Crystal record: YCu2Pb (Fm-3m)

This crystal was derived from YCu2In (Fm-3m) by replacing In by Pb.

We optimised the atoms and lattice with plane-wave PBEsol in VASP, keeping the symmetry. For comparison we relaxed it with the machine-learned potential PET-OMAD-S and r2SCAN (GPAW).

Computing times, on virtual CPUs of a shared Intel Xeon server
Method | k-points | One run
PBEsol (VASP) | 10×10×10 | not given
r2SCAN (GPAW) | 10×10×10 | 2.8 min on 2 CPUs
PET-OMAD-S | n/a | under 1 s on 1 CPU
One run is the wall time to compute the 4-atom cell from scratch, at fixed geometry with those k-points, plus any analysis of its bands, orbitals and charges, which differs between methods.

The thermal expansion is from quasi-harmonic theory to first order, for the perfect crystal. Against 85 measured crystals, PBEsol's mean coefficient was typically 8% off in insulators and 12% in metals, mostly too low, and one time in ten a quarter off or more. The phonons were computed in supercells, with k-meshes of their own and a smearing of 0.3 eV. The learned potential's expansion is only a rough guide: typically 10% off PBEsol's, and at times a third or more. A metal's electrons add a small part, which the learned potential leaves out. The heat capacity is that of harmonic phonons and any free electrons at the static lattice, with the work of expansion. Against 97 measured crystals, PBEsol's heat capacity was typically 1.5% off, and one time in ten 5% or more.

The crystal is cubic (Fm-3m). Its primitive cell in JSON:
{"lattice_angstrom": [[0.0, 3.3284, 3.3284], [3.3284, 0.0, 3.3284], [3.3284, 3.3284, 0.0]], "species": ["Cu", "Cu", "Y", "Pb"], "fractional": [[0.75, 0.75, 0.75], [0.25, 0.25, 0.25], [0.5, 0.5, 0.5], [0.0, 0.0, 0.0]]}

Property | PBEsol | PET-OMAD-S | r2SCAN
Formation energy (eV/atom) | −0.214 | −0.223 | −0.240
Volume per atom (Å³) | 18.44 | 18.43 | 18.89
Mean linear thermal expansion coefficient at 300 K (10⁻⁶/K) | 18.2 | 20.5 | n/a
Heat capacity at constant pressure at 300 K (J/(K·mol of atoms)) | 25.4 | 25.3 | n/a

It has no band gap in PBEsol.

At 0 K, PBEsol finds no imaginary vibration at the zone centre.